ZrSi5Ge6 (C2)

ZrSi5Ge6 was modelled from SnSi5Ge6 (C2; itself made from SiGe by substitution) by replacing Sn by Zr.

We optimised the atoms and lattice with plane-wave PBEsol, keeping the symmetry. For comparison we relaxed it with the machine-learned potential PET-OMAD-S.

Computing times, on virtual CPUs of a shared Intel Xeon (Granite Rapids) server
Method | k-points | One run
PBEsol | 6×6×4 | 5.5 min on 1 CPU
PET-OMAD-S | n/a | under 1 s on 1 CPU
One run is the wall time to compute the 12-atom cell from scratch, at fixed geometry with those k-points, plus any analysis of its bands, orbitals and charges, which differs between methods.

The crystal is monoclinic (C2). Its primitive cell in fractional coordinates:
a, b, c = 6.943, 6.943, 7.872 Å; α, β, γ = 106.43°, 106.43°, 48.49°
Si 0.6626 0.9979 0.6585
Si 0.6659 0.9987 0.1725
Si 0.3375 0.6625 0.5
Si 0.0021 0.3374 0.3415
Si 0.0013 0.3341 0.8275
Ge 0.878 0.7603 0.9075
Ge 0.9238 0.7422 0.4193
Ge 0.6089 0.3943 0.2599
Ge 0.6057 0.3911 0.7401
Ge 0.2578 0.0762 0.5807
Ge 0.2397 0.122 0.0925
Zr 0.3168 0.6832 0

Zr has 4 Ge at 2.63 Å; Si has 4 Ge at 2.39 to 2.45 Å.

At 0 K, PBEsol finds no imaginary vibration at the zone centre, though PET-OMAD-S finds it unstable against strain. In PBEsol it is unstable against its elements.

Property | PBEsol | PET-OMAD-S
Band gap (eV) | 0.27 | n/a
Formation energy (eV/atom) | 0.172 | 0.153
Volume per atom (Å³) | 22.51 | 22.50
Highest TO phonon at Γ (cm⁻¹) | 387 | 383

The tight-binding model GFN1-xTB has no result, as it failed a test of convergence.